Relaxed structures: BaP2O4H4

One point defect at a time was put into BaP2O4H4: H vacancy; O vacancy; P vacancy. The perfect cell has 44 atoms. Its lattice was held, and the atoms relaxed.

BaP2O4H4 (Ccce), relaxed in r2SCAN+D3(BJ):
{"group": "Ccce", "origin": 2, "cell": {"a": 6.265, "b": 15.038, "c": 6.135}, "sites": [["Ba", "4a", 0, 0.25, 0.25], ["H", "16i", 0.1206, 0.0433, 0.6201], ["O", "16i", 0.1494, 0.1539, 0.8958], ["P", "8f", 0, 0.1017, 0.75]]}

BaP2O4H4 (Ccce), relaxed in rVV10:
{"group": "Ccce", "origin": 2, "cell": {"a": 6.29, "b": 15.018, "c": 6.175}, "sites": [["Ba", "4a", 0, 0.25, 0.25], ["H", "16i", 0.1218, 0.0411, 0.6197], ["O", "16i", 0.1506, 0.1528, 0.8972], ["P", "8f", 0, 0.0999, 0.75]]}

A neutral H vacancy in BaP2O4H4 (Ccce), 44-atom cell, spin-polarized, relaxed in r2SCAN+D3(BJ):
43
Lattice="3.1325 -7.5189 0 6.265 0 6.1355 -6.265 0 6.1355" pbc="T T T"
O 2.184 -6.108 0.901
O 0.951 -1.441 0.894
H 2.385 -3.105 2.248
H 0.758 -4.405 2.254
P 3.136 -2.224 3.048
P 0.003 -5.284 3.052
Ba -0.003 -0.004 3.075
H -0.759 -4.401 3.839
H 3.904 -3.107 3.83
H 5.54 -4.41 3.921
H -2.399 -3.109 3.911
O 0.939 -6.06 3.956
O 2.198 -1.458 3.957
O 4.076 -6.088 5.249
O -2.234 -6.028 5.226
O 5.346 -1.475 5.224
H 2.404 -4.399 5.322
H 0.728 -3.109 5.332
O -0.949 -1.426 5.256
Ba -0.004 -7.471 6.137
P -3.182 -5.279 6.141
P 3.148 -5.279 6.131
P -0.018 -2.23 6.139
P 6.343 -2.242 6.078
Ba 3.132 -0.033 6.142
H -2.435 -4.397 6.943
H 3.91 -4.394 6.918
H 5.618 -3.199 6.851
H -0.774 -3.114 6.931
O 2.202 -6.043 7.033
O 0.928 -1.458 7.036
O 5.34 -6.081 8.295
O -0.953 -6.045 8.33
O 4.081 -1.479 8.319
O -2.206 -1.421 8.293
H 0.764 -4.411 8.446
H 2.364 -3.114 8.447
Ba 3.135 -7.507 9.194
P 0.001 -5.291 9.235
P 3.13 -2.231 9.23
O 0.929 -6.112 10.106
O 2.207 -1.408 10.104
H 2.287 -4.398 11.516

A neutral H vacancy in BaP2O4H4 (Ccce), 44-atom cell, spin-polarized, relaxed in rVV10:
43
Lattice="3.1448 -7.509 0 6.2896 0 6.1752 -6.2896 0 6.1752" pbc="T T T"
O 2.187 -6.08 0.913
O 0.965 -1.463 0.907
H 0.768 -4.37 2.266
H 2.383 -3.135 2.267
P 0.003 -5.251 3.073
P 3.148 -2.252 3.072
Ba -0.002 -0.004 3.092
H -0.771 -4.369 3.871
H 5.551 -4.368 3.94
H -2.395 -3.138 3.927
H 3.926 -3.134 3.865
O 0.951 -6.036 3.991
O 2.2 -1.471 3.992
O 5.36 -1.493 5.248
O 4.098 -6.061 5.27
O -2.232 -6.008 5.253
O -0.956 -1.444 5.277
H 2.402 -4.364 5.358
H 0.746 -3.135 5.365
P 6.365 -2.276 6.119
Ba -0.002 -7.467 6.176
P -3.19 -5.244 6.179
P 3.161 -5.245 6.171
P -0.015 -2.255 6.178
Ba 3.145 -0.028 6.18
H 5.604 -3.205 6.924
H -2.43 -4.36 6.989
H 3.939 -4.359 6.966
H -0.784 -3.14 6.977
O 2.206 -6.023 7.087
O 0.94 -1.471 7.089
O 5.351 -6.058 8.344
O -2.206 -1.442 8.34
O -0.961 -6.022 8.371
O 4.096 -1.481 8.367
H 0.779 -4.377 8.49
H 2.364 -3.137 8.49
Ba 3.147 -7.5 9.255
P 0.002 -5.255 9.289
P 3.14 -2.256 9.287
O 0.94 -6.084 10.178
O 2.202 -1.436 10.185
H 2.292 -4.362 11.583
